Relaxed structures: GeSi7

A uniaxial stress strained GeSi7 along [001]. Positive strain is tensile. The atoms and the rest of the lattice relaxed, so that the only stress is the imposed one.

GeSi7 (Amm2), relaxed in PBEsol (GPAW):
{"group": "Amm2", "cell": {"a": 3.872, "b": 7.734, "c": 10.923}, "sites": [["Ge", "2a", 0, 0, 0.875], ["Si", "2a", 0, 0, 0.375], ["Si", "2b", 0.5, 0, 0.2502], ["Si", "2b", 0.5, 0, 0.747], ["Si", "4d", 0, 0.2469, 0.5015], ["Si", "4e", 0.5, 0.2499, 0.125]]}

GeSi7 (Amm2), -0.5% uniaxial strain along [001], relaxed in PBEsol (GPAW):
{"group": "Amm2", "cell": {"a": 3.877, "b": 7.746, "c": 10.868}, "sites": [["Ge", "2a", 0, 0, 0.875], ["Si", "2a", 0, 0, 0.375], ["Si", "2b", 0.5, 0, 0.2502], ["Si", "2b", 0.5, 0, 0.747], ["Si", "4d", 0, 0.2469, 0.5015], ["Si", "4e", 0.5, 0.2499, 0.125]]}

GeSi7 (Amm2), +0.5% uniaxial strain along [001], relaxed in PBEsol (GPAW):
{"group": "Amm2", "cell": {"a": 3.866, "b": 7.724, "c": 10.977}, "sites": [["Ge", "2a", 0, 0, 0.8749], ["Si", "2a", 0, 0, 0.375], ["Si", "2b", 0.5, 0, 0.2502], ["Si", "2b", 0.5, 0, 0.747], ["Si", "4d", 0, 0.247, 0.5015], ["Si", "4e", 0.5, 0.2499, 0.125]]}

GeSi7 (Amm2), +1% uniaxial strain along [001], relaxed in PBEsol (GPAW):
{"group": "Amm2", "cell": {"a": 3.861, "b": 7.713, "c": 11.032}, "sites": [["Ge", "2a", 0, 0, 0.8749], ["Si", "2a", 0, 0, 0.375], ["Si", "2b", 0.5, 0, 0.2502], ["Si", "2b", 0.5, 0, 0.747], ["Si", "4d", 0, 0.247, 0.5014], ["Si", "4e", 0.5, 0.2499, 0.125]]}

GeSi7 (Amm2), +1% uniaxial strain along [001], other dimensions held, relaxed in PBEsol (GPAW):
{"group": "Amm2", "cell": {"a": 3.872, "b": 7.734, "c": 11.032}, "sites": [["Ge", "2a", 0, 0, 0.8749], ["Si", "2a", 0, 0, 0.375], ["Si", "2b", 0.5, 0, 0.2502], ["Si", "2b", 0.5, 0, 0.747], ["Si", "4d", 0, 0.247, 0.5014], ["Si", "4e", 0.5, 0.2499, 0.125]]}
